Relaxed structures: YSc2In3N6

One point defect at a time was put into YSc2In3N6: Sc vacancy (site 1 of 2); In vacancy (site 1 of 3); N interstitial. The perfect cell has 36 atoms. Its lattice was held, and the atoms relaxed.

YSc2In3N6 (P3m1), relaxed in PBEsol (VASP):
{"group": "P3m1", "cell": {"a": 3.293, "c": 15.828}, "sites": [["In", "1a", 0, 0, 0.0002], ["In", "1a", 0, 0, 0.5048], ["In", "1c", "2/3", "1/3", 0.8301], ["N", "1a", 0, 0, 0.2436], ["N", "1a", 0, 0, 0.7452], ["N", "1b", "1/3", "2/3", 0.4204], ["N", "1b", "1/3", "2/3", 0.9157], ["N", "1c", "2/3", "1/3", 0.0861], ["N", "1c", "2/3", "1/3", 0.591], ["Sc", "1b", "1/3", "2/3", 0.1621], ["Sc", "1b", "1/3", "2/3", 0.6675], ["Y", "1c", "2/3", "1/3", 0.3334]]}

A neutral Sc vacancy (site 1 of 2) in YSc2In3N6 (P3m1), 36-atom cell, spin-polarized, relaxed in PBEsol (VASP):
{"group": "P31m", "cell": {"a": 5.704, "c": 15.828}, "sites": [["In", "3c", 0, 0.3221, 0.005], ["In", "3c", 0, 0.3356, 0.5034], ["In", "3c", 0, 0.6648, 0.8312], ["N", "1a", 0, 0, 0.4227], ["N", "1a", 0, 0, 0.918], ["N", "2b", "1/3", "2/3", 0.4214], ["N", "2b", "1/3", "2/3", 0.9126], ["N", "3c", 0, 0.3318, 0.7451], ["N", "3c", 0, 0.362, 0.2475], ["N", "3c", 0, 0.6429, 0.0804], ["N", "3c", 0, 0.6665, 0.5919], ["Sc", "1a", 0, 0, 0.6675], ["Sc", "2b", "1/3", "2/3", 0.1636], ["Sc", "2b", "1/3", "2/3", 0.6672], ["Y", "3c", 0, 0.6748, 0.3288]]}

A neutral In vacancy (site 1 of 3) in YSc2In3N6 (P3m1), 36-atom cell, spin-polarized, relaxed in PBEsol (VASP):
{"group": "P31m", "cell": {"a": 5.704, "c": 15.828}, "sites": [["In", "1a", 0, 0, 0.5044], ["In", "2b", "1/3", "2/3", 0.0035], ["In", "2b", "1/3", "2/3", 0.5041], ["In", "3c", 0, 0.3233, 0.8339], ["N", "1a", 0, 0, 0.2443], ["N", "1a", 0, 0, 0.7483], ["N", "2b", "1/3", "2/3", 0.2455], ["N", "2b", "1/3", "2/3", 0.7413], ["N", "3c", 0, 0.3328, 0.5906], ["N", "3c", 0, 0.3513, 0.0916], ["N", "3c", 0, 0.6359, 0.9115], ["N", "3c", 0, 0.667, 0.4204], ["Sc", "3c", 0, 0.6612, 0.6684], ["Sc", "3c", 0, 0.6771, 0.1576], ["Y", "3c", 0, 0.3344, 0.3309]]}

A neutral N interstitial in YSc2In3N6 (P3m1), 36-atom cell, spin-polarized, relaxed in PBEsol (VASP):
37
Lattice="0 5.7039 0 -4.9397 2.8519 0 0 0 15.8276" pbc="T T T"
In -3.439 5.631 0.006
N -3.455 3.678 1.286
N -0.199 3.743 1.286
N -1.86 6.543 1.323
Sc -0.293 1.744 2.458
Sc -1.714 4.657 2.56
Sc -3.42 7.612 2.56
N -3.821 5.411 3.524
N -1.733 2.904 3.84
N -0.009 5.62 3.84
N -2.868 5.961 4.168
Y -3.226 3.84 5.291
Y -4.884 6.711 5.291
Y -1.476 1.061 5.473
N -3.217 1.991 6.712
N -4.799 4.846 6.735
N -1.541 4.792 6.712
In -3.232 5.751 8.032
In -4.869 2.878 8.057
In -1.598 2.918 8.057
N -1.637 0.968 9.374
N -3.283 3.82 9.399
N -4.93 6.672 9.399
Sc -0.01 1.907 10.586
Sc -1.66 4.758 10.597
Sc -3.305 7.609 10.597
N -1.678 2.843 11.8
N -3.328 5.695 11.796
N -0.034 5.699 11.8
In -3.37 3.775 13.134
In -0.072 3.767 13.134
In -1.723 6.622 13.137
N -0.11 1.849 14.482
N -1.758 4.711 14.453
N -3.395 7.547 14.453
In -1.797 2.799 15.775
In -0.131 5.618 15.775
